Relaxed structures: Sc2ZrO

In Sc2ZrO, every Zr atom was replaced by Ti, Sn or Hf. Each began in the structure of Sc2ZrO, and the atoms and the lattice relaxed within its symmetry.

Sc2ZrO (P63/mmc), relaxed in OFR2 (VASP):
{"group": "P6_3/mmc", "cell": {"a": 3.169, "c": 15.724}, "sites": [["O", "2a", 0, 0, 0], ["Sc", "4f", "1/3", "2/3", 0.5817], ["Zr", "2c", "1/3", "2/3", 0.25]]}

Sc2ZrO (P63/mmc), relaxed in LDA (SIESTA):
{"group": "P6_3/mmc", "cell": {"a": 3.111, "c": 15.541}, "sites": [["O", "2a", 0, 0, 0], ["Sc", "4f", "1/3", "2/3", 0.581], ["Zr", "2c", "1/3", "2/3", 0.25]]}

Sc2TiO (P63/mmc), relaxed in r2SCAN (VASP):
{"group": "P6_3/mmc", "cell": {"a": 3.129, "c": 15.133}, "sites": [["O", "2a", 0, 0, 0], ["Sc", "4f", "1/3", "2/3", 0.5893], ["Ti", "2c", "1/3", "2/3", 0.25]]}

Sc2TiO (P63/mmc), relaxed in OFR2 (VASP):
{"group": "P6_3/mmc", "cell": {"a": 3.109, "c": 15.026}, "sites": [["O", "2a", 0, 0, 0], ["Sc", "4f", "1/3", "2/3", 0.5888], ["Ti", "2c", "1/3", "2/3", 0.25]]}

Sc2TiO (P63/mmc), relaxed in LDA (SIESTA):
{"group": "P6_3/mmc", "cell": {"a": 3.055, "c": 14.803}, "sites": [["O", "2a", 0, 0, 0], ["Sc", "4f", "1/3", "2/3", 0.5883], ["Ti", "2c", "1/3", "2/3", 0.25]]}

Sc2SnO (P63/mmc), relaxed in PBEsol (VASP):
{"group": "P6_3/mmc", "cell": {"a": 3.259, "c": 14.161}, "sites": [["O", "2a", 0, 0, 0], ["Sc", "4f", "1/3", "2/3", 0.5842], ["Sn", "2c", "1/3", "2/3", 0.25]]}

Sc2SnO (P63/mmc), relaxed in OFR2 (VASP):
{"group": "P6_3/mmc", "cell": {"a": 3.271, "c": 14.172}, "sites": [["O", "2a", 0, 0, 0], ["Sc", "4f", "1/3", "2/3", 0.5847], ["Sn", "2c", "1/3", "2/3", 0.25]]}

Sc2SnO (P63/mmc), relaxed in LDA (SIESTA):
{"group": "P6_3/mmc", "cell": {"a": 3.232, "c": 14.015}, "sites": [["O", "2a", 0, 0, 0], ["Sc", "4f", "1/3", "2/3", 0.5834], ["Sn", "2c", "1/3", "2/3", 0.25]]}

Sc2HfO (P63/mmc), relaxed in r2SCAN (VASP):
{"group": "P6_3/mmc", "cell": {"a": 3.188, "c": 15.609}, "sites": [["Hf", "2c", "1/3", "2/3", 0.25], ["O", "2a", 0, 0, 0], ["Sc", "4f", "1/3", "2/3", 0.5844]]}

Sc2HfO (P63/mmc), relaxed in OFR2 (VASP):
{"group": "P6_3/mmc", "cell": {"a": 3.163, "c": 15.51}, "sites": [["Hf", "2c", "1/3", "2/3", 0.25], ["O", "2a", 0, 0, 0], ["Sc", "4f", "1/3", "2/3", 0.5839]]}

Sc2HfO (P63/mmc), relaxed in LDA (SIESTA):
{"group": "P6_3/mmc", "cell": {"a": 3.099, "c": 15.335}, "sites": [["Hf", "2c", "1/3", "2/3", 0.25], ["O", "2a", 0, 0, 0], ["Sc", "4f", "1/3", "2/3", 0.5832]]}

Sc2TiO (P63/mmc), held on the lattice of Sc2ZrO, relaxed in r2SCAN (VASP):
{"group": "P6_3/mmc", "cell": {"a": 3.194, "c": 15.832}, "sites": [["O", "2a", 0, 0, 0], ["Sc", "4f", "1/3", "2/3", 0.5874], ["Ti", "2c", "1/3", "2/3", 0.25]]}

Sc2TiO (P63/mmc), held on the lattice of Sc2ZrO, relaxed in OFR2 (VASP):
{"group": "P6_3/mmc", "cell": {"a": 3.169, "c": 15.723}, "sites": [["O", "2a", 0, 0, 0], ["Sc", "4f", "1/3", "2/3", 0.5868], ["Ti", "2c", "1/3", "2/3", 0.25]]}

Sc2TiO (P63/mmc), held on the lattice of Sc2ZrO, relaxed in LDA (SIESTA):
{"group": "P6_3/mmc", "cell": {"a": 3.111, "c": 15.541}, "sites": [["O", "2a", 0, 0, 0], ["Sc", "4f", "1/3", "2/3", 0.5857], ["Ti", "2c", "1/3", "2/3", 0.25]]}
